Relaxed structures: Nb3S2Te4

In Nb3S2Te4, every Nb atom was replaced by V or W. Each began in the structure of Nb3S2Te4, and the atoms and the lattice relaxed within its symmetry.

Nb3S2Te4 (P3m1), unstable to distortion according to a learned potential, relaxed in r2SCAN+rVV10 (VASP):
{"group": "P3m1", "cell": {"a": 3.547, "c": 20.737}, "sites": [["Nb", "1a", 0, 0, 0.0039], ["Nb", "1a", 0, 0, 0.343], ["Nb", "1b", "1/3", "2/3", 0.6576], ["S", "1b", "1/3", "2/3", 0.2719], ["S", "1b", "1/3", "2/3", 0.4153], ["Te", "1a", 0, 0, 0.5668], ["Te", "1a", 0, 0, 0.7485], ["Te", "1b", "1/3", "2/3", 0.0948], ["Te", "1b", "1/3", "2/3", 0.9131]]}

V3S2Te4 (P3m1), spin-polarized, relaxed in r2SCAN+rVV10 (VASP) (doubtful):
{"group": "P3m1", "cell": {"a": 3.468, "c": 20.449}, "sites": [["S", "1b", "1/3", "2/3", 0.2767], ["S", "1b", "1/3", "2/3", 0.4149], ["Te", "1a", 0, 0, 0.568], ["Te", "1a", 0, 0, 0.742], ["Te", "1b", "1/3", "2/3", 0.0913], ["Te", "1b", "1/3", "2/3", 0.9171], ["V", "1a", 0, 0, 0.0043], ["V", "1a", 0, 0, 0.3458], ["V", "1b", "1/3", "2/3", 0.6548]]}

W3S2Te4 (P3m1), relaxed in rev-vdW-DF2 (VASP):
{"group": "P3m1", "cell": {"a": 3.399, "c": 21.024}, "sites": [["S", "1b", "1/3", "2/3", 0.2737], ["S", "1b", "1/3", "2/3", 0.4168], ["Te", "1a", 0, 0, 0.5696], ["Te", "1a", 0, 0, 0.7483], ["Te", "1b", "1/3", "2/3", 0.0901], ["Te", "1b", "1/3", "2/3", 0.9114], ["W", "1a", 0, 0, 0.0008], ["W", "1a", 0, 0, 0.3452], ["W", "1b", "1/3", "2/3", 0.6589]]}

W3S2Te4 (P3m1), relaxed in r2SCAN+rVV10 (VASP):
{"group": "P3m1", "cell": {"a": 3.404, "c": 21.203}, "sites": [["S", "1b", "1/3", "2/3", 0.2746], ["S", "1b", "1/3", "2/3", 0.4154], ["Te", "1a", 0, 0, 0.5711], ["Te", "1a", 0, 0, 0.7464], ["Te", "1b", "1/3", "2/3", 0.0889], ["Te", "1b", "1/3", "2/3", 0.9135], ["W", "1a", 0, 0, 0.0012], ["W", "1a", 0, 0, 0.345], ["W", "1b", "1/3", "2/3", 0.6587]]}

V3S2Te4 (P3m1), held on the lattice of Nb3S2Te4, spin-polarized, relaxed in rev-vdW-DF2 (VASP):
{"group": "P3m1", "cell": {"a": 3.518, "c": 20.505}, "sites": [["S", "1b", "1/3", "2/3", 0.278], ["S", "1b", "1/3", "2/3", 0.4154], ["Te", "1a", 0, 0, 0.57], ["Te", "1a", 0, 0, 0.7427], ["Te", "1b", "1/3", "2/3", 0.0885], ["Te", "1b", "1/3", "2/3", 0.9156], ["V", "1a", 0, 0, 0.002], ["V", "1a", 0, 0, 0.3464], ["V", "1b", "1/3", "2/3", 0.6562]]}

V3S2Te4 (P3m1), held on the lattice of Nb3S2Te4, spin-polarized, relaxed in r2SCAN+rVV10 (VASP):
{"group": "P3m1", "cell": {"a": 3.547, "c": 20.738}, "sites": [["S", "1b", "1/3", "2/3", 0.2795], ["S", "1b", "1/3", "2/3", 0.4142], ["Te", "1a", 0, 0, 0.5694], ["Te", "1a", 0, 0, 0.739], ["Te", "1b", "1/3", "2/3", 0.0888], ["Te", "1b", "1/3", "2/3", 0.9191], ["V", "1a", 0, 0, 0.0041], ["V", "1a", 0, 0, 0.3466], ["V", "1b", "1/3", "2/3", 0.654]]}
